Relaxed structures: Ni7AgCuSn3

In Ni7AgCuSn3, every Ni atom was replaced by Co, Pd or Au. Each began in the structure of Ni7AgCuSn3, and the atoms and the lattice relaxed within its symmetry.

Ni7AgCuSn3 (Imm2), relaxed in PBEsol:
{"group": "Imm2", "cell": {"a": 4.176, "b": 4.18, "c": 18.127}, "sites": [["Ag", "2b", 0, 0.5, 0.1668], ["Cu", "2a", 0, 0, 0.257], ["Ni", "2a", 0, 0, 0.0747], ["Ni", "2a", 0, 0, 0.4181], ["Ni", "2a", 0, 0, 0.5754], ["Ni", "2a", 0, 0, 0.7578], ["Ni", "2a", 0, 0, 0.9175], ["Ni", "2b", 0, 0.5, 0.498], ["Ni", "2b", 0, 0.5, 0.8356], ["Sn", "2b", 0, 0.5, 0.3404], ["Sn", "2b", 0, 0.5, 0.6633], ["Sn", "2b", 0, 0.5, 0.9954]]}

Ni7AgCuSn3 (Imm2), relaxed in HSE06:
{"group": "Imm2", "cell": {"a": 4.189, "b": 4.196, "c": 18.253}, "sites": [["Ag", "2a", 0, 0, 0.1667], ["Cu", "2b", 0, 0.5, 0.2572], ["Ni", "2a", 0, 0, 0.4976], ["Ni", "2a", 0, 0, 0.8364], ["Ni", "2b", 0, 0.5, 0.0746], ["Ni", "2b", 0, 0.5, 0.4181], ["Ni", "2b", 0, 0.5, 0.5749], ["Ni", "2b", 0, 0.5, 0.7578], ["Ni", "2b", 0, 0.5, 0.9182], ["Sn", "2a", 0, 0, 0.3415], ["Sn", "2a", 0, 0, 0.6618], ["Sn", "2a", 0, 0, 0.9953]]}

Co7AgCuSn3 (Imm2), spin-polarized, relaxed in PBEsol:
{"group": "Imm2", "cell": {"a": 4.158, "b": 4.188, "c": 18.214}, "sites": [["Ag", "2b", 0, 0.5, 0.8329], ["Co", "2a", 0, 0, 0.0815], ["Co", "2a", 0, 0, 0.4276], ["Co", "2a", 0, 0, 0.5823], ["Co", "2a", 0, 0, 0.7375], ["Co", "2a", 0, 0, 0.926], ["Co", "2b", 0, 0.5, 0.1654], ["Co", "2b", 0, 0.5, 0.5008], ["Cu", "2a", 0, 0, 0.2451], ["Sn", "2b", 0, 0.5, 0.0038], ["Sn", "2b", 0, 0.5, 0.3367], ["Sn", "2b", 0, 0.5, 0.6604]]}

Co7AgCuSn3 (Imm2), spin-polarized, relaxed in HSE06:
{"group": "Imm2", "cell": {"a": 4.381, "b": 4.433, "c": 18.592}, "sites": [["Ag", "2a", 0, 0, 0.8334], ["Co", "2a", 0, 0, 0.1614], ["Co", "2a", 0, 0, 0.5008], ["Co", "2b", 0, 0.5, 0.0822], ["Co", "2b", 0, 0.5, 0.4237], ["Co", "2b", 0, 0.5, 0.5853], ["Co", "2b", 0, 0.5, 0.7438], ["Co", "2b", 0, 0.5, 0.9214], ["Cu", "2b", 0, 0.5, 0.2467], ["Sn", "2a", 0, 0, 0.0039], ["Sn", "2a", 0, 0, 0.3337], ["Sn", "2a", 0, 0, 0.6635]]}

Pd7AgCuSn3 (Imm2), relaxed in PBEsol:
{"group": "Imm2", "cell": {"a": 4.055, "b": 4.081, "c": 22.793}, "sites": [["Ag", "2a", 0, 0, 0.169], ["Cu", "2b", 0, 0.5, 0.2516], ["Pd", "2a", 0, 0, 0.5002], ["Pd", "2a", 0, 0, 0.8297], ["Pd", "2b", 0, 0.5, 0.0832], ["Pd", "2b", 0, 0.5, 0.4167], ["Pd", "2b", 0, 0.5, 0.5839], ["Pd", "2b", 0, 0.5, 0.7497], ["Pd", "2b", 0, 0.5, 0.9155], ["Sn", "2a", 0, 0, 0.3348], ["Sn", "2a", 0, 0, 0.6666], ["Sn", "2a", 0, 0, 0.999]]}

Pd7AgCuSn3 (Imm2), relaxed in HSE06:
{"group": "Imm2", "cell": {"a": 4.107, "b": 4.136, "c": 22.715}, "sites": [["Ag", "2b", 0, 0.5, 0.1689], ["Cu", "2a", 0, 0, 0.2517], ["Pd", "2a", 0, 0, 0.0831], ["Pd", "2a", 0, 0, 0.4171], ["Pd", "2a", 0, 0, 0.5839], ["Pd", "2a", 0, 0, 0.7494], ["Pd", "2a", 0, 0, 0.9156], ["Pd", "2b", 0, 0.5, 0.5004], ["Pd", "2b", 0, 0.5, 0.8293], ["Sn", "2b", 0, 0.5, 0.3362], ["Sn", "2b", 0, 0.5, 0.6658], ["Sn", "2b", 0, 0.5, 0.9987]]}

Au7AgCuSn3 (Imm2), relaxed in r2SCAN:
{"group": "Imm2", "cell": {"a": 4.203, "b": 4.236, "c": 24.9}, "sites": [["Ag", "2a", 0, 0, 0.1701], ["Au", "2a", 0, 0, 0.5], ["Au", "2a", 0, 0, 0.8278], ["Au", "2b", 0, 0.5, 0.0871], ["Au", "2b", 0, 0.5, 0.4141], ["Au", "2b", 0, 0.5, 0.5847], ["Au", "2b", 0, 0.5, 0.7486], ["Au", "2b", 0, 0.5, 0.9151], ["Cu", "2b", 0, 0.5, 0.2513], ["Sn", "2a", 0, 0, 0.0001], ["Sn", "2a", 0, 0, 0.3304], ["Sn", "2a", 0, 0, 0.6707]]}

Au7AgCuSn3 (Imm2), relaxed in PBEsol:
{"group": "Imm2", "cell": {"a": 4.16, "b": 4.182, "c": 24.776}, "sites": [["Ag", "2a", 0, 0, 0.17], ["Au", "2a", 0, 0, 0.5], ["Au", "2a", 0, 0, 0.8285], ["Au", "2b", 0, 0.5, 0.0865], ["Au", "2b", 0, 0.5, 0.4144], ["Au", "2b", 0, 0.5, 0.585], ["Au", "2b", 0, 0.5, 0.7489], ["Au", "2b", 0, 0.5, 0.9151], ["Cu", "2b", 0, 0.5, 0.2509], ["Sn", "2a", 0, 0, 0.0001], ["Sn", "2a", 0, 0, 0.3301], ["Sn", "2a", 0, 0, 0.6705]]}

Au7AgCuSn3 (Imm2), relaxed in HSE06:
{"group": "Imm2", "cell": {"a": 4.207, "b": 4.22, "c": 25.026}, "sites": [["Ag", "2b", 0, 0.5, 0.1697], ["Au", "2a", 0, 0, 0.0865], ["Au", "2a", 0, 0, 0.4145], ["Au", "2a", 0, 0, 0.5841], ["Au", "2a", 0, 0, 0.7491], ["Au", "2a", 0, 0, 0.9153], ["Au", "2b", 0, 0.5, 0.4998], ["Au", "2b", 0, 0.5, 0.8289], ["Cu", "2a", 0, 0, 0.2512], ["Sn", "2b", 0, 0.5, 0.0001], ["Sn", "2b", 0, 0.5, 0.3307], ["Sn", "2b", 0, 0.5, 0.6701]]}

Pd7AgCuSn3 (Imm2), held on the lattice of Ni7AgCuSn3, relaxed in r2SCAN:
{"group": "Imm2", "cell": {"a": 4.193, "b": 4.198, "c": 18.202}, "sites": [["Ag", "2b", 0, 0.5, 0.1704], ["Cu", "2a", 0, 0, 0.2511], ["Pd", "2a", 0, 0, 0.0847], ["Pd", "2a", 0, 0, 0.4152], ["Pd", "2a", 0, 0, 0.5838], ["Pd", "2a", 0, 0, 0.7499], ["Pd", "2a", 0, 0, 0.9159], ["Pd", "2b", 0, 0.5, 0.4998], ["Pd", "2b", 0, 0.5, 0.8289], ["Sn", "2b", 0, 0.5, 0.333], ["Sn", "2b", 0, 0.5, 0.6685], ["Sn", "2b", 0, 0.5, 0.9988]]}

Pd7AgCuSn3 (Imm2), held on the lattice of Ni7AgCuSn3, relaxed in PBEsol:
{"group": "Imm2", "cell": {"a": 4.176, "b": 4.18, "c": 18.128}, "sites": [["Ag", "2a", 0, 0, 0.1704], ["Cu", "2b", 0, 0.5, 0.2511], ["Pd", "2a", 0, 0, 0.4998], ["Pd", "2a", 0, 0, 0.829], ["Pd", "2b", 0, 0.5, 0.0846], ["Pd", "2b", 0, 0.5, 0.4153], ["Pd", "2b", 0, 0.5, 0.5838], ["Pd", "2b", 0, 0.5, 0.75], ["Pd", "2b", 0, 0.5, 0.9158], ["Sn", "2a", 0, 0, 0.3329], ["Sn", "2a", 0, 0, 0.6685], ["Sn", "2a", 0, 0, 0.9989]]}

Pd7AgCuSn3 (Imm2), held on the lattice of Ni7AgCuSn3, relaxed in HSE06:
{"group": "Imm2", "cell": {"a": 4.189, "b": 4.195, "c": 18.255}, "sites": [["Ag", "2a", 0, 0, 0.1703], ["Cu", "2b", 0, 0.5, 0.2512], ["Pd", "2a", 0, 0, 0.4997], ["Pd", "2a", 0, 0, 0.829], ["Pd", "2b", 0, 0.5, 0.0845], ["Pd", "2b", 0, 0.5, 0.4154], ["Pd", "2b", 0, 0.5, 0.5836], ["Pd", "2b", 0, 0.5, 0.7499], ["Pd", "2b", 0, 0.5, 0.916], ["Sn", "2a", 0, 0, 0.3336], ["Sn", "2a", 0, 0, 0.668], ["Sn", "2a", 0, 0, 0.9987]]}
